Relaxed structures: SnGaF5

In SnGaF5, one Sn atom in 4 was replaced by Au, Tl or Bi. All runs used one cell of 28 atoms, in which the atoms and the lattice relaxed.

Au substituting for Sn in SnGaF5 (C2/c), 1 in 4, spin-polarized, relaxed in PBEsol:
28
Lattice="0 -6.7346 0 -1.2311 3.3673 -6.8209 9.0709 0 -0.1394" pbc="T T T"
F 3.113 -1.874 -6.829
Ga -1.081 -3.383 -6.746
F 7.872 1.466 -6.568
F 4.972 -0.005 -6.36
F 0.486 -3.433 -5.639
Au 2.478 -3.509 -5.168
F 7.014 -2.977 -5.238
Sn 7.014 -0.18 -5.238
F 2.478 0.32 -5.168
F 4.47 -3.433 -4.697
F -0.015 -0.005 -3.976
F 6.155 1.466 -3.907
Ga 6.038 -3.383 -3.59
F 1.844 -1.874 -3.507
Ga 1.737 0.028 -3.39
F 5.858 -1.513 -3.334
F 1.596 -4.8 -3.134
F 3.478 0.112 -2.736
F 7.617 -3.477 -2.647
F 5.011 -3.717 -2
Sn 0.777 -3.171 -1.821
Sn 5.411 0.196 -1.694
F 1.176 -0.349 -1.515
F 7.642 -0.109 -1.008
F 2.71 -3.255 -0.779
F 4.591 -1.432 -0.381
F 0.329 -4.88 -0.181
Ga 4.45 -3.339 -0.125

Au substituting for Sn in SnGaF5 (C2/c), 1 in 4, spin-polarized, relaxed in HSE06:
28
Lattice="0 -6.864 0 -1.3166 3.432 -6.947 8.9901 0 -0.0137" pbc="T T T"
Ga -1.204 -3.456 -6.882
F 3.095 -1.859 -6.781
F 7.752 1.545 -6.476
F 4.86 0.134 -6.402
F 0.476 -3.433 -5.927
Au 2.384 -3.496 -5.215
F 6.879 -3.054 -5.222
Sn 6.879 -0.069 -5.222
F 2.384 0.355 -5.215
F 4.292 -3.433 -4.504
F -0.092 0.134 -4.029
F 6.006 1.545 -3.969
F 1.673 -1.859 -3.65
Ga 5.972 -3.456 -3.548
Ga 1.648 0.026 -3.439
F 1.601 -4.908 -3.168
F 5.839 -1.609 -3.212
F 3.366 0.002 -2.759
F 7.596 -3.66 -2.715
F 5.047 -3.773 -1.897
Sn 0.764 -3.334 -1.824
Sn 5.321 0.098 -1.66
F 1.038 -0.341 -1.587
F 7.479 -0.228 -0.782
F 2.719 -3.43 -0.725
F 0.245 -5.041 -0.271
F 4.483 -1.476 -0.316
Ga 4.436 -3.406 -0.045

Tl substituting for Sn in SnGaF5 (C2/c), 1 in 4, spin-polarized, relaxed in PBEsol:
28
Lattice="0 -6.6624 0 -1.1562 3.3312 -6.6138 9.3988 0 -0.3095" pbc="T T T"
Ga 3.767 -0.007 -6.747
F 7.597 1.409 -6.66
F 3.88 -1.88 -6.583
F 0.268 3.096 -6.198
F 5.262 0.16 -5.561
F 7.357 -2.873 -5.231
Sn 7.357 -0.129 -5.231
Tl 2.657 -3.621 -5.076
F 2.657 0.188 -5.076
F 0.053 0.16 -4.592
F 5.046 -3.566 -3.955
F 7.117 1.409 -3.802
F 1.435 -1.88 -3.57
Ga 6.746 -3.303 -3.445
F 6.597 -1.337 -3.374
Ga 1.548 -0.007 -3.406
F 1.415 -4.824 -2.985
F 8.499 -3.184 -2.87
F 3.029 -0.196 -2.34
F 0.243 -0.314 -1.928
Sn 5.368 0.274 -1.914
F 6.228 -3.646 -1.611
Sn 1.103 -3.058 -1.625
F 3.442 -3.527 -1.199
F 7.37 0.147 -0.978
F 5.056 -1.493 -0.554
F 9.273 -4.669 -0.474
Ga 9.124 0.028 -0.403

Tl substituting for Sn in SnGaF5 (C2/c), 1 in 4, spin-polarized, relaxed in HSE06:
28
Lattice="0 -6.7598 0 -1.1894 3.3799 -6.6834 9.4374 0 -0.2723" pbc="T T T"
Ga 3.76 -0.012 -6.799
F 3.9 -1.878 -6.666
F 7.645 1.434 -6.66
F 0.234 -3.57 -6.251
F 5.287 0.158 -5.655
F 7.366 -3.011 -5.251
Sn 7.366 -0.051 -5.251
Tl 2.647 -3.625 -5.115
F 2.647 0.164 -5.115
F 0.007 0.158 -4.574
F 5.061 -3.57 -3.979
F 7.086 1.434 -3.842
F 1.394 -1.878 -3.563
Ga 6.753 -3.328 -3.466
F 6.662 -1.381 -3.408
Ga 1.534 -0.012 -3.43
F 1.408 -4.918 -3.041
F 8.507 -3.292 -2.879
F 3.021 -0.177 -2.395
F 0.264 -0.261 -1.908
Sn 5.415 0.206 -1.859
Sn 1.069 -3.174 -1.687
F 6.22 -3.641 -1.638
F 3.462 -3.557 -1.15
F 7.414 0.088 -0.939
F 5.076 -1.538 -0.505
Ga 9.168 -6.708 -0.353
F 9.259 -4.761 -0.411

Bi substituting for Sn in SnGaF5 (C2/c), 1 in 4, spin-polarized, relaxed in PBEsol:
28
Lattice="0 -6.957 0 -1.3428 3.4785 -6.8295 8.5926 0 0.0814" pbc="T T T"
Ga 3.08 0.045 -6.658
F 7.182 1.526 -6.497
F 0.328 -3.519 -6.368
F 4.649 0.838 -6.059
F 3.507 -1.509 -5.669
Bi 2.215 -3.321 -5.092
F 6.511 -3.154 -5.051
Sn 6.511 0.026 -5.051
F 2.215 0.893 -5.092
F 0.923 -1.509 -4.514
F -0.218 0.838 -4.124
F 4.103 -3.519 -3.815
F 5.841 1.526 -3.605
Ga 1.351 0.045 -3.526
Ga 5.888 -3.526 -3.241
F 2.949 -0.77 -3.022
F 5.738 -1.639 -2.854
F 7.643 -3.583 -2.663
F 1.89 -5.335 -2.634
F 0.48 -0.551 -1.905
Sn 1.085 -3.548 -1.696
Sn 4.688 -0.069 -1.658
F 5.293 -4.03 -1.449
F 3.883 -1.857 -0.72
F 6.723 -0.104 -0.609
F 0.035 -5.118 -0.499
F 2.824 -4.248 -0.332
Ga 8.478 -0.048 -0.032

Bi substituting for Sn in SnGaF5 (C2/c), 1 in 4, spin-polarized, relaxed in HSE06:
28
Lattice="0 -7.2986 0 -1.4229 3.6493 -6.8776 8.6329 0 0.1748" pbc="T T T"
Ga 2.978 0.029 -6.691
F 0.259 -3.571 -6.337
F 7.192 1.746 -6.3
F 4.597 0.752 -6.144
F 3.358 -1.577 -5.76
Bi 2.17 -3.393 -5.093
F 2.17 0.795 -5.093
F 6.487 -3.24 -5.005
Sn 6.487 0.208 -5.005
F 0.983 -1.577 -4.425
F -0.257 0.752 -4.042
F 4.081 -3.571 -3.848
F 5.781 1.746 -3.71
Ga 1.363 0.029 -3.494
Ga 5.848 -3.681 -3.231
F 2.996 -0.705 -2.974
F 1.828 -5.608 -2.681
F 5.755 -1.819 -2.747
F 7.581 -3.858 -2.636
F 0.577 -0.54 -1.83
Sn 0.994 -3.9 -1.71
Sn 4.77 -0.251 -1.598
F 5.186 -4.189 -1.477
F 0.008 -5.468 -0.561
F 3.935 -1.959 -0.627
F 6.815 -0.208 -0.497
F 2.767 -4.354 -0.333
Ga 8.548 -0.032 0.098
